Relaxed structures: Ni9Ge2As

In Ni9Ge2As, one Ge atom in 8 was replaced by Si, In or Bi. All runs used one cell of 48 atoms, in which the atoms and the lattice relaxed.

Ni9Ge2As (P4/mmm), relaxed in r2SCAN:
{"group": "P4/mmm", "cell": {"a": 3.537, "c": 10.615}, "sites": [["As", "1c", 0.5, 0.5, 0], ["Ge", "2h", 0.5, 0.5, 0.3353], ["Ni", "1a", 0, 0, 0], ["Ni", "2e", 0, 0.5, 0.5], ["Ni", "2g", 0, 0, 0.3326], ["Ni", "4i", 0, 0.5, 0.1667]]}

Ni9Ge2As (P4/mmm), relaxed in PBEsol:
{"group": "P4/mmm", "cell": {"a": 3.528, "c": 10.586}, "sites": [["As", "1c", 0.5, 0.5, 0], ["Ge", "2h", 0.5, 0.5, 0.3352], ["Ni", "1a", 0, 0, 0], ["Ni", "2e", 0, 0.5, 0.5], ["Ni", "2g", 0, 0, 0.3325], ["Ni", "4i", 0, 0.5, 0.1664]]}

Ni9Ge2As (P4/mmm), relaxed in r2SCAN+SOC:
{"group": "P4/mmm", "cell": {"a": 3.537, "c": 10.616}, "sites": [["As", "1c", 0.5, 0.5, 0], ["Ge", "2h", 0.5, 0.5, 0.3353], ["Ni", "1a", 0, 0, 0], ["Ni", "2e", 0, 0.5, 0.5], ["Ni", "2g", 0, 0, 0.3326], ["Ni", "4i", 0, 0.5, 0.1668]]}

Ni9Ge2As (P4/mmm), relaxed in HSEsol:
{"group": "P4/mmm", "cell": {"a": 3.495, "c": 10.485}, "sites": [["As", "1c", 0.5, 0.5, 0], ["Ge", "2h", 0.5, 0.5, 0.3353], ["Ni", "1a", 0, 0, 0], ["Ni", "2e", 0, 0.5, 0.5], ["Ni", "2g", 0, 0, 0.3323], ["Ni", "4i", 0, 0.5, 0.1657]]}

Ni9Ge2As (P4/mmm), relaxed in HSE06:
{"group": "P4/mmm", "cell": {"a": 3.53, "c": 10.592}, "sites": [["As", "1c", 0.5, 0.5, 0], ["Ge", "2h", 0.5, 0.5, 0.3353], ["Ni", "1a", 0, 0, 0], ["Ni", "2e", 0, 0.5, 0.5], ["Ni", "2g", 0, 0, 0.3323], ["Ni", "4i", 0, 0.5, 0.1658]]}

Si substituting for Ge in Ni9Ge2As (P4/mmm), 1 in 8, relaxed in r2SCAN:
{"group": "I4mm", "cell": {"a": 7.063, "c": 21.199}, "sites": [["As", "2a", 0, 0, 0.25], ["As", "2a", 0, 0, 0.7502], ["As", "4b", 0, 0.5, 0.2504], ["Ge", "2a", 0, 0, 0.0821], ["Ge", "2a", 0, 0, 0.5823], ["Ge", "2a", 0, 0, 0.9175], ["Ge", "4b", 0, 0.5, 0.0819], ["Ge", "4b", 0, 0.5, 0.4176], ["Ni", "8c", 0.2474, 0.2474, 0.4164], ["Ni", "8c", 0.2492, 0.2492, 0.2503], ["Ni", "8c", 0.2495, 0.2495, 0.5834], ["Ni", "8d", 0, 0.2468, 0.3346], ["Ni", "8d", 0, 0.2471, 0.4989], ["Ni", "8d", 0, 0.25, 0.6668], ["Ni", "8d", 0, 0.2501, 0.1665], ["Ni", "8d", 0, 0.2505, 0.9997], ["Ni", "8d", 0, 0.2508, 0.8336], ["Si", "2a", 0, 0, 0.4179]]}

Si substituting for Ge in Ni9Ge2As (P4/mmm), 1 in 8, relaxed in PBEsol:
{"group": "I4mm", "cell": {"a": 7.046, "c": 21.142}, "sites": [["As", "2a", 0, 0, 0.25], ["As", "2a", 0, 0, 0.7501], ["As", "4b", 0, 0.5, 0.2504], ["Ge", "2a", 0, 0, 0.0822], ["Ge", "2a", 0, 0, 0.5824], ["Ge", "2a", 0, 0, 0.9175], ["Ge", "4b", 0, 0.5, 0.082], ["Ge", "4b", 0, 0.5, 0.4176], ["Ni", "8c", 0.2475, 0.2475, 0.4163], ["Ni", "8c", 0.2493, 0.2493, 0.2503], ["Ni", "8c", 0.2496, 0.2496, 0.5835], ["Ni", "8d", 0, 0.2471, 0.3343], ["Ni", "8d", 0, 0.2472, 0.499], ["Ni", "8d", 0, 0.2501, 0.6669], ["Ni", "8d", 0, 0.2501, 0.1666], ["Ni", "8d", 0, 0.2505, 0.9997], ["Ni", "8d", 0, 0.2507, 0.8334], ["Si", "2a", 0, 0, 0.4178]]}

Si substituting for Ge in Ni9Ge2As (P4/mmm), 1 in 8, relaxed in r2SCAN+SOC:
{"group": "I4mm", "cell": {"a": 7.064, "c": 21.201}, "sites": [["As", "2a", 0, 0, 0.25], ["As", "2a", 0, 0, 0.7502], ["As", "4b", 0, 0.5, 0.2504], ["Ge", "2a", 0, 0, 0.0821], ["Ge", "2a", 0, 0, 0.5824], ["Ge", "2a", 0, 0, 0.9175], ["Ge", "4b", 0, 0.5, 0.0819], ["Ge", "4b", 0, 0.5, 0.4176], ["Ni", "8c", 0.2474, 0.2474, 0.4164], ["Ni", "8c", 0.2492, 0.2492, 0.2503], ["Ni", "8c", 0.2495, 0.2495, 0.5834], ["Ni", "8d", 0, 0.2468, 0.3346], ["Ni", "8d", 0, 0.247, 0.4989], ["Ni", "8d", 0, 0.25, 0.6668], ["Ni", "8d", 0, 0.2501, 0.1664], ["Ni", "8d", 0, 0.2506, 0.9997], ["Ni", "8d", 0, 0.2508, 0.8336], ["Si", "2a", 0, 0, 0.4178]]}

Si substituting for Ge in Ni9Ge2As (P4/mmm), 1 in 8, relaxed in HSEsol:
{"group": "I4mm", "cell": {"a": 6.98, "c": 20.941}, "sites": [["As", "2a", 0, 0, 0.25], ["As", "2a", 0, 0, 0.7501], ["As", "4b", 0, 0.5, 0.2503], ["Ge", "2a", 0, 0, 0.0821], ["Ge", "2a", 0, 0, 0.5823], ["Ge", "2a", 0, 0, 0.9175], ["Ge", "4b", 0, 0.5, 0.082], ["Ge", "4b", 0, 0.5, 0.4176], ["Ni", "8c", 0.2475, 0.2475, 0.4162], ["Ni", "8c", 0.2493, 0.2493, 0.2503], ["Ni", "8c", 0.2495, 0.2495, 0.5836], ["Ni", "8d", 0, 0.2472, 0.3339], ["Ni", "8d", 0, 0.2473, 0.499], ["Ni", "8d", 0, 0.25, 0.6673], ["Ni", "8d", 0, 0.2501, 0.167], ["Ni", "8d", 0, 0.2505, 0.9997], ["Ni", "8d", 0, 0.2507, 0.833], ["Si", "2a", 0, 0, 0.418]]}

Si substituting for Ge in Ni9Ge2As (P4/mmm), 1 in 8, relaxed in HSE06:
{"group": "I4mm", "cell": {"a": 7.049, "c": 21.152}, "sites": [["As", "2a", 0, 0, 0.25], ["As", "2a", 0, 0, 0.7501], ["As", "4b", 0, 0.5, 0.2504], ["Ge", "2a", 0, 0, 0.0821], ["Ge", "2a", 0, 0, 0.5824], ["Ge", "2a", 0, 0, 0.9175], ["Ge", "4b", 0, 0.5, 0.0819], ["Ge", "4b", 0, 0.5, 0.4176], ["Ni", "8c", 0.2475, 0.2475, 0.4162], ["Ni", "8c", 0.2491, 0.2491, 0.2503], ["Ni", "8c", 0.2494, 0.2494, 0.5836], ["Ni", "8d", 0, 0.247, 0.3341], ["Ni", "8d", 0, 0.2472, 0.4989], ["Ni", "8d", 0, 0.25, 0.6673], ["Ni", "8d", 0, 0.2501, 0.1669], ["Ni", "8d", 0, 0.2506, 0.9997], ["Ni", "8d", 0, 0.2507, 0.8331], ["Si", "2a", 0, 0, 0.418]]}

In substituting for Ge in Ni9Ge2As (P4/mmm), 1 in 8, relaxed in r2SCAN:
{"group": "I4mm", "cell": {"a": 7.101, "c": 21.314}, "sites": [["As", "2a", 0, 0, 0.2511], ["As", "2a", 0, 0, 0.7494], ["As", "4b", 0, 0.5, 0.2491], ["Ge", "2a", 0, 0, 0.0832], ["Ge", "2a", 0, 0, 0.5811], ["Ge", "2a", 0, 0, 0.9181], ["Ge", "4b", 0, 0.5, 0.0834], ["Ge", "4b", 0, 0.5, 0.4178], ["In", "2a", 0, 0, 0.417], ["Ni", "8c", 0.2433, 0.2433, 0.9163], ["Ni", "8c", 0.2478, 0.2478, 0.749], ["Ni", "8c", 0.2485, 0.2485, 0.0845], ["Ni", "8d", 0, 0.2477, 0.8326], ["Ni", "8d", 0, 0.2482, 0.0011], ["Ni", "8d", 0, 0.2496, 0.666], ["Ni", "8d", 0, 0.2497, 0.1673], ["Ni", "8d", 0, 0.257, 0.5024], ["Ni", "8d", 0, 0.2573, 0.3306]]}

In substituting for Ge in Ni9Ge2As (P4/mmm), 1 in 8, relaxed in PBEsol:
{"group": "I4mm", "cell": {"a": 7.082, "c": 21.253}, "sites": [["As", "2a", 0, 0, 0.2509], ["As", "2a", 0, 0, 0.7494], ["As", "4b", 0, 0.5, 0.2492], ["Ge", "2a", 0, 0, 0.0832], ["Ge", "2a", 0, 0, 0.5813], ["Ge", "2a", 0, 0, 0.918], ["Ge", "4b", 0, 0.5, 0.0834], ["Ge", "4b", 0, 0.5, 0.4178], ["In", "2a", 0, 0, 0.4169], ["Ni", "8c", 0.2435, 0.2435, 0.9162], ["Ni", "8c", 0.2479, 0.2479, 0.7491], ["Ni", "8c", 0.2485, 0.2485, 0.0846], ["Ni", "8d", 0, 0.2478, 0.8324], ["Ni", "8d", 0, 0.2483, 0.001], ["Ni", "8d", 0, 0.2497, 0.6661], ["Ni", "8d", 0, 0.2497, 0.1675], ["Ni", "8d", 0, 0.2566, 0.5023], ["Ni", "8d", 0, 0.257, 0.3306]]}

In substituting for Ge in Ni9Ge2As (P4/mmm), 1 in 8, relaxed in r2SCAN+SOC:
{"group": "I4mm", "cell": {"a": 7.101, "c": 21.316}, "sites": [["As", "2a", 0, 0, 0.2511], ["As", "2a", 0, 0, 0.7494], ["As", "4b", 0, 0.5, 0.2491], ["Ge", "2a", 0, 0, 0.0832], ["Ge", "2a", 0, 0, 0.5812], ["Ge", "2a", 0, 0, 0.918], ["Ge", "4b", 0, 0.5, 0.0834], ["Ge", "4b", 0, 0.5, 0.4178], ["In", "2a", 0, 0, 0.417], ["Ni", "8c", 0.2433, 0.2433, 0.9163], ["Ni", "8c", 0.2478, 0.2478, 0.749], ["Ni", "8c", 0.2485, 0.2485, 0.0845], ["Ni", "8d", 0, 0.2477, 0.8326], ["Ni", "8d", 0, 0.2483, 0.0011], ["Ni", "8d", 0, 0.2496, 0.6659], ["Ni", "8d", 0, 0.2497, 0.1673], ["Ni", "8d", 0, 0.2569, 0.5024], ["Ni", "8d", 0, 0.2573, 0.3306]]}

In substituting for Ge in Ni9Ge2As (P4/mmm), 1 in 8, relaxed in HSEsol:
{"group": "I4mm", "cell": {"a": 7.017, "c": 21.05}, "sites": [["As", "2a", 0, 0, 0.2512], ["As", "2a", 0, 0, 0.7495], ["As", "4b", 0, 0.5, 0.249], ["Ge", "2a", 0, 0, 0.0832], ["Ge", "2a", 0, 0, 0.581], ["Ge", "2a", 0, 0, 0.9182], ["Ge", "4b", 0, 0.5, 0.0834], ["Ge", "4b", 0, 0.5, 0.418], ["In", "2a", 0, 0, 0.4168], ["Ni", "8c", 0.2432, 0.2432, 0.9161], ["Ni", "8c", 0.2473, 0.2473, 0.749], ["Ni", "8c", 0.2483, 0.2483, 0.0847], ["Ni", "8d", 0, 0.2477, 0.8322], ["Ni", "8d", 0, 0.2482, 0.0011], ["Ni", "8d", 0, 0.2497, 0.6663], ["Ni", "8d", 0, 0.2497, 0.168], ["Ni", "8d", 0, 0.2569, 0.5024], ["Ni", "8d", 0, 0.2572, 0.33]]}

In substituting for Ge in Ni9Ge2As (P4/mmm), 1 in 8, relaxed in HSE06:
{"group": "I4mm", "cell": {"a": 7.089, "c": 21.266}, "sites": [["As", "2a", 0, 0, 0.2513], ["As", "2a", 0, 0, 0.7495], ["As", "4b", 0, 0.5, 0.249], ["Ge", "2a", 0, 0, 0.0832], ["Ge", "2a", 0, 0, 0.5809], ["Ge", "2a", 0, 0, 0.9182], ["Ge", "4b", 0, 0.5, 0.0834], ["Ge", "4b", 0, 0.5, 0.418], ["In", "2a", 0, 0, 0.4168], ["Ni", "8c", 0.2431, 0.2431, 0.9162], ["Ni", "8c", 0.2469, 0.2469, 0.749], ["Ni", "8c", 0.2481, 0.2481, 0.0847], ["Ni", "8d", 0, 0.2476, 0.8323], ["Ni", "8d", 0, 0.2481, 0.0011], ["Ni", "8d", 0, 0.2497, 0.168], ["Ni", "8d", 0, 0.2497, 0.6662], ["Ni", "8d", 0, 0.257, 0.5025], ["Ni", "8d", 0, 0.2574, 0.3299]]}

Bi substituting for Ge in Ni9Ge2As (P4/mmm), 1 in 8, relaxed in r2SCAN:
{"group": "I4mm", "cell": {"a": 7.12, "c": 21.365}, "sites": [["As", "2a", 0, 0, 0.2497], ["As", "2a", 0, 0, 0.7498], ["As", "4b", 0, 0.5, 0.2476], ["Bi", "2a", 0, 0, 0.417], ["Ge", "2a", 0, 0, 0.083], ["Ge", "2a", 0, 0, 0.5826], ["Ge", "2a", 0, 0, 0.9181], ["Ge", "4b", 0, 0.5, 0.0846], ["Ge", "4b", 0, 0.5, 0.4176], ["Ni", "8c", 0.2414, 0.2414, 0.9163], ["Ni", "8c", 0.2477, 0.2477, 0.7491], ["Ni", "8c", 0.2487, 0.2487, 0.0846], ["Ni", "8d", 0, 0.2475, 0.8327], ["Ni", "8d", 0, 0.2484, 0.0011], ["Ni", "8d", 0, 0.2493, 0.1671], ["Ni", "8d", 0, 0.2496, 0.6662], ["Ni", "8d", 0, 0.2591, 0.5034], ["Ni", "8d", 0, 0.2601, 0.3295]]}

Bi substituting for Ge in Ni9Ge2As (P4/mmm), 1 in 8, relaxed in PBEsol:
{"group": "I4mm", "cell": {"a": 7.102, "c": 21.304}, "sites": [["As", "2a", 0, 0, 0.2498], ["As", "2a", 0, 0, 0.7498], ["As", "4b", 0, 0.5, 0.2477], ["Bi", "2a", 0, 0, 0.4169], ["Ge", "2a", 0, 0, 0.0831], ["Ge", "2a", 0, 0, 0.5826], ["Ge", "2a", 0, 0, 0.918], ["Ge", "4b", 0, 0.5, 0.0846], ["Ge", "4b", 0, 0.5, 0.4176], ["Ni", "8c", 0.2415, 0.2415, 0.9162], ["Ni", "8c", 0.2479, 0.2479, 0.7491], ["Ni", "8c", 0.2487, 0.2487, 0.0846], ["Ni", "8d", 0, 0.2477, 0.8325], ["Ni", "8d", 0, 0.2485, 0.0011], ["Ni", "8d", 0, 0.2493, 0.1672], ["Ni", "8d", 0, 0.2495, 0.6664], ["Ni", "8d", 0, 0.2589, 0.5033], ["Ni", "8d", 0, 0.2598, 0.3295]]}

Bi substituting for Ge in Ni9Ge2As (P4/mmm), 1 in 8, relaxed in r2SCAN+SOC:
{"group": "I4mm", "cell": {"a": 7.121, "c": 21.365}, "sites": [["As", "2a", 0, 0, 0.2497], ["As", "2a", 0, 0, 0.7498], ["As", "4b", 0, 0.5, 0.2477], ["Bi", "2a", 0, 0, 0.4169], ["Ge", "2a", 0, 0, 0.083], ["Ge", "2a", 0, 0, 0.5827], ["Ge", "2a", 0, 0, 0.9181], ["Ge", "4b", 0, 0.5, 0.0845], ["Ge", "4b", 0, 0.5, 0.4176], ["Ni", "8c", 0.2414, 0.2414, 0.9163], ["Ni", "8c", 0.2477, 0.2477, 0.7491], ["Ni", "8c", 0.2487, 0.2487, 0.0846], ["Ni", "8d", 0, 0.2475, 0.8328], ["Ni", "8d", 0, 0.2484, 0.0012], ["Ni", "8d", 0, 0.2494, 0.167], ["Ni", "8d", 0, 0.2496, 0.6662], ["Ni", "8d", 0, 0.2591, 0.5034], ["Ni", "8d", 0, 0.2602, 0.3295]]}

Bi substituting for Ge in Ni9Ge2As (P4/mmm), 1 in 8, relaxed in HSEsol:
{"group": "I4mm", "cell": {"a": 7.031, "c": 21.114}, "sites": [["As", "2a", 0, 0, 0.2495], ["As", "2a", 0, 0, 0.7499], ["As", "4b", 0, 0.5, 0.2477], ["Bi", "2a", 0, 0, 0.4168], ["Ge", "2a", 0, 0, 0.083], ["Ge", "2a", 0, 0, 0.5828], ["Ge", "2a", 0, 0, 0.918], ["Ge", "4b", 0, 0.5, 0.0845], ["Ge", "4b", 0, 0.5, 0.4176], ["Ni", "8c", 0.2419, 0.2419, 0.9161], ["Ni", "8c", 0.2479, 0.2479, 0.7492], ["Ni", "8c", 0.2487, 0.2487, 0.0847], ["Ni", "8d", 0, 0.2478, 0.8322], ["Ni", "8d", 0, 0.2485, 0.0011], ["Ni", "8d", 0, 0.2494, 0.1675], ["Ni", "8d", 0, 0.2497, 0.6668], ["Ni", "8d", 0, 0.2583, 0.5032], ["Ni", "8d", 0, 0.2591, 0.3293]]}

Bi substituting for Ge in Ni9Ge2As (P4/mmm), 1 in 8, relaxed in HSE06:
{"group": "I4mm", "cell": {"a": 7.103, "c": 21.327}, "sites": [["As", "2a", 0, 0, 0.2495], ["As", "2a", 0, 0, 0.75], ["As", "4b", 0, 0.5, 0.2476], ["Bi", "2a", 0, 0, 0.4168], ["Ge", "2a", 0, 0, 0.083], ["Ge", "2a", 0, 0, 0.5828], ["Ge", "2a", 0, 0, 0.9181], ["Ge", "4b", 0, 0.5, 0.0846], ["Ge", "4b", 0, 0.5, 0.4176], ["Ni", "8c", 0.2419, 0.2419, 0.9161], ["Ni", "8c", 0.2474, 0.2474, 0.7491], ["Ni", "8c", 0.2486, 0.2486, 0.0847], ["Ni", "8d", 0, 0.2477, 0.8324], ["Ni", "8d", 0, 0.2485, 0.0011], ["Ni", "8d", 0, 0.2494, 0.1676], ["Ni", "8d", 0, 0.2498, 0.6666], ["Ni", "8d", 0, 0.2584, 0.5032], ["Ni", "8d", 0, 0.2593, 0.3291]]}
